Relaxed structures from a DFT study of Sb on Be's site in BeO (P63mc)

They can include metastable forms and reference structures, such as a clean host or a free molecule. Learned potentials proposed many of the starting structures, and made any amorphous part.

A periodic cell (Be51O52Sb, charge -2, atomic moments summing to 0.6 μB), relaxed in r2SCAN:
104
Lattice="6.7271 6.991 0 -2.6908 9.3213 0 4.0363 2.3303 8.741" pbc="T T T"
Be 1.325 3.791 0
Be -0.084 10.891 0.008
Sb 0.116 1.597 0.31
O 0.004 6.213 1.65
O 1.373 3.937 1.726
O 4.039 3.867 1.655
O 2.704 6.233 1.656
O 5.357 6.204 1.676
O -1.32 8.534 1.672
O 1.342 8.545 1.653
O 4.021 8.543 1.659
O 0.066 10.862 1.73
O 2.729 10.878 1.655
O 5.396 10.904 1.662
O 4.029 13.224 1.654
Be 2.697 3.103 2.201
Be 4.029 5.422 2.176
Be 1.361 5.468 2.18
Be 0.011 7.758 2.18
Be 2.688 7.781 2.172
Be 1.387 10.09 2.183
Be 4.07 10.092 2.175
Be 2.694 12.429 2.178
Be 5.383 12.447 2.174
Be 4.035 14.783 2.171
Be 5.326 7.744 2.283
Be -1.261 10.067 2.32
Be 6.745 10.19 2.321
O 6.729 8.553 2.389
O 4.023 5.414 3.834
O 1.343 5.478 3.817
O 0.009 7.752 3.835
O 2.679 7.783 3.824
O 1.386 10.074 3.818
O 4.065 10.094 3.829
O 2.695 12.426 3.828
O 5.377 12.452 3.821
O 4.044 14.776 3.812
O 2.688 3.102 3.851
O 5.275 7.717 3.935
O 8.175 7.7 3.942
O 6.716 10.225 3.947
Be 2.674 6.236 4.333
Be 6.726 8.549 4.257
Be 2.71 10.845 4.332
Be 4.05 13.229 4.335
Be 1.344 3.939 4.378
Be 4.028 3.874 4.375
Be 5.379 6.199 4.374
Be 1.345 8.534 4.369
Be 4.011 8.542 4.411
Be 0.047 10.848 4.376
Be 5.366 10.915 4.418
Be 6.725 13.21 4.374
Be 5.405 15.51 4.408
O 2.644 6.246 5.932
O 2.687 10.813 5.931
O 4.068 13.23 5.938
O 4.037 3.882 6.026
O 5.431 6.21 5.97
O 1.341 8.534 6.012
O 4.027 8.537 6.046
O 6.737 8.558 6.011
O 5.346 10.891 6.049
O 8.042 10.937 5.962
O 6.714 13.212 6.017
O 5.397 15.521 6.03
O 6.76 17.82 5.961
Be 4.025 5.515 6.443
Be 2.753 12.377 6.429
Be 2.611 3.067 6.469
Be 1.346 10.091 6.533
Be 8.068 12.444 6.533
Be 4.05 14.753 6.537
Be 2.684 7.766 6.571
Be 5.404 7.76 6.57
Be 8.077 7.778 6.562
Be 4.023 10.09 6.581
Be 6.726 10.105 6.566
Be 5.367 12.44 6.591
Be 6.728 14.756 6.565
O 3.992 5.891 7.916
O 8.934 9.837 7.9
O 3.074 12.165 7.902
O 6.764 5.429 8.161
O 8.041 7.681 8.218
O 2.63 7.833 8.217
O 5.427 7.789 8.22
O 4.041 10.021 8.221
O 6.627 10.119 8.216
O 8.073 12.444 8.178
O 5.439 12.451 8.23
O 6.735 14.756 8.211
O 8.055 17.089 8.178
Be 4.055 8.511 8.727
Be 6.731 8.551 8.723
Be 9.384 8.575 8.7
Be 2.702 10.85 8.698
Be 5.345 10.887 8.731
Be 8.054 10.85 8.688
Be 6.745 13.203 8.736
Be 9.408 13.244 8.696
Be 5.37 15.508 8.728
Be 8.05 15.567 8.736
